Relaxed structures: RhAl

In RhAl, every Al atom was replaced by Mg or In. Each began in the structure of RhAl, and the atoms and the lattice relaxed within its symmetry.

RhMg (Pm-3m), relaxed in PBE (CP2K):
{"group": "Pm-3m", "cell": {"a": 3.158}, "sites": [["Mg", "1a", 0, 0, 0], ["Rh", "1b", 0.5, 0.5, 0.5]]}

RhIn (Pm-3m), relaxed in PBE (CP2K):
{"group": "Pm-3m", "cell": {"a": 3.249}, "sites": [["In", "1a", 0, 0, 0], ["Rh", "1b", 0.5, 0.5, 0.5]]}

RhMg (Pm-3m), held on the lattice of RhAl, relaxed in r2SCAN (VASP):
{"group": "Pm-3m", "cell": {"a": 2.978}, "sites": [["Mg", "1a", 0, 0, 0], ["Rh", "1b", 0.5, 0.5, 0.5]]}

RhMg (Pm-3m), held on the lattice of RhAl, relaxed in PBEsol (GPAW):
{"group": "Pm-3m", "cell": {"a": 2.982}, "sites": [["Mg", "1a", 0, 0, 0], ["Rh", "1b", 0.5, 0.5, 0.5]]}
